Relaxed structures: Ca4HfPtO8

Biaxial strain was applied to Ca4HfPtO8 in the (010) plane. Positive strain is tensile. Indices refer to the conventional cell of the ordered crystal (P2/m). The atoms and the rest of the lattice relaxed, so that the only stress is the imposed one.

Ca4HfPtO8 (P2/m), -1.5% biaxial strain in the (010) plane, relaxed in r2SCAN (VASP):
{"group": "P2/m", "cell": {"a": 5.642, "b": 3.272, "c": 9.547, "beta": 90.65}, "sites": [["Ca", "2m", 0.0732, 0, 0.3212], ["Ca", "2m", 0.4291, 0, 0.8147], ["Hf", "1b", 0, 0.5, 0], ["O", "2m", 0.2266, 0, 0.0467], ["O", "2m", 0.2881, 0, 0.5477], ["O", "2n", 0.1354, 0.5, 0.8029], ["O", "2n", 0.3571, 0.5, 0.304], ["Pt", "1h", 0.5, 0.5, 0.5]]}

Ca4HfPtO8 (P2/m), -1.5% biaxial strain in the (010) plane, relaxed in PBEsol (VASP):
{"group": "P2/m", "cell": {"a": 5.607, "b": 3.258, "c": 9.484, "beta": 90.71}, "sites": [["Ca", "2m", 0.0737, 0, 0.3215], ["Ca", "2m", 0.4286, 0, 0.8146], ["Hf", "1b", 0, 0.5, 0], ["O", "2m", 0.2281, 0, 0.0465], ["O", "2m", 0.2889, 0, 0.5481], ["O", "2n", 0.1356, 0.5, 0.8015], ["O", "2n", 0.3568, 0.5, 0.3033], ["Pt", "1h", 0.5, 0.5, 0.5]]}

Ca4HfPtO8 (P2/m), -3% biaxial strain in the (010) plane, relaxed in r2SCAN (VASP):
{"group": "P2/m", "cell": {"a": 5.556, "b": 3.301, "c": 9.402, "beta": 90.65}, "sites": [["Ca", "2m", 0.0733, 0, 0.3212], ["Ca", "2m", 0.4288, 0, 0.8147], ["Hf", "1b", 0, 0.5, 0], ["O", "2m", 0.2269, 0, 0.0468], ["O", "2m", 0.2886, 0, 0.5484], ["O", "2n", 0.1372, 0.5, 0.8012], ["O", "2n", 0.355, 0.5, 0.302], ["Pt", "1h", 0.5, 0.5, 0.5]]}

Ca4HfPtO8 (P2/m), -3% biaxial strain in the (010) plane, relaxed in PBEsol (VASP):
{"group": "P2/m", "cell": {"a": 5.522, "b": 3.286, "c": 9.34, "beta": 90.71}, "sites": [["Ca", "2m", 0.0738, 0, 0.3216], ["Ca", "2m", 0.4283, 0, 0.8148], ["Hf", "1b", 0, 0.5, 0], ["O", "2m", 0.2283, 0, 0.0466], ["O", "2m", 0.2894, 0, 0.5488], ["O", "2n", 0.1375, 0.5, 0.7998], ["O", "2n", 0.3546, 0.5, 0.3012], ["Pt", "1h", 0.5, 0.5, 0.5]]}

Ca4HfPtO8 (P2/m), -4.5% biaxial strain in the (010) plane, relaxed in r2SCAN (VASP):
{"group": "P2/m", "cell": {"a": 5.47, "b": 3.333, "c": 9.257, "beta": 90.65}, "sites": [["Ca", "2m", 0.0738, 0, 0.321], ["Ca", "2m", 0.4282, 0, 0.8146], ["Hf", "1b", 0, 0.5, 0], ["O", "2m", 0.2269, 0, 0.0469], ["O", "2m", 0.2892, 0, 0.549], ["O", "2n", 0.1392, 0.5, 0.7994], ["O", "2n", 0.3529, 0.5, 0.2998], ["Pt", "1h", 0.5, 0.5, 0.5]]}

Ca4HfPtO8 (P2/m), -4.5% biaxial strain in the (010) plane, relaxed in PBEsol (VASP):
{"group": "P2/m", "cell": {"a": 5.437, "b": 3.318, "c": 9.195, "beta": 90.71}, "sites": [["Ca", "2m", 0.0743, 0, 0.3215], ["Ca", "2m", 0.4277, 0, 0.8148], ["Hf", "1b", 0, 0.5, 0], ["O", "2m", 0.2283, 0, 0.0467], ["O", "2m", 0.29, 0, 0.5495], ["O", "2n", 0.1395, 0.5, 0.798], ["O", "2n", 0.3525, 0.5, 0.299], ["Pt", "1h", 0.5, 0.5, 0.5]]}

Ca4HfPtO8 (P2/m), -4.5% biaxial strain in the (010) plane, other dimensions held, relaxed in r2SCAN (VASP):
{"group": "P2/m", "cell": {"a": 5.47, "b": 3.247, "c": 9.257, "beta": 90.65}, "sites": [["Ca", "2m", 0.0733, 0, 0.3225], ["Ca", "2m", 0.4281, 0, 0.8154], ["Hf", "1b", 0, 0.5, 0], ["O", "2m", 0.2299, 0, 0.0465], ["O", "2m", 0.2864, 0, 0.5495], ["O", "2n", 0.1373, 0.5, 0.7991], ["O", "2n", 0.3548, 0.5, 0.3001], ["Pt", "1h", 0.5, 0.5, 0.5]]}

Ca4HfPtO8 (P2/m), -4.5% biaxial strain in the (010) plane, other dimensions held, relaxed in PBEsol (VASP):
{"group": "P2/m", "cell": {"a": 5.437, "b": 3.232, "c": 9.195, "beta": 90.71}, "sites": [["Ca", "2m", 0.074, 0, 0.323], ["Ca", "2m", 0.4274, 0, 0.8155], ["Hf", "1b", 0, 0.5, 0], ["O", "2m", 0.2313, 0, 0.0463], ["O", "2m", 0.2871, 0, 0.5501], ["O", "2n", 0.1375, 0.5, 0.7977], ["O", "2n", 0.3544, 0.5, 0.2992], ["Pt", "1h", 0.5, 0.5, 0.5]]}
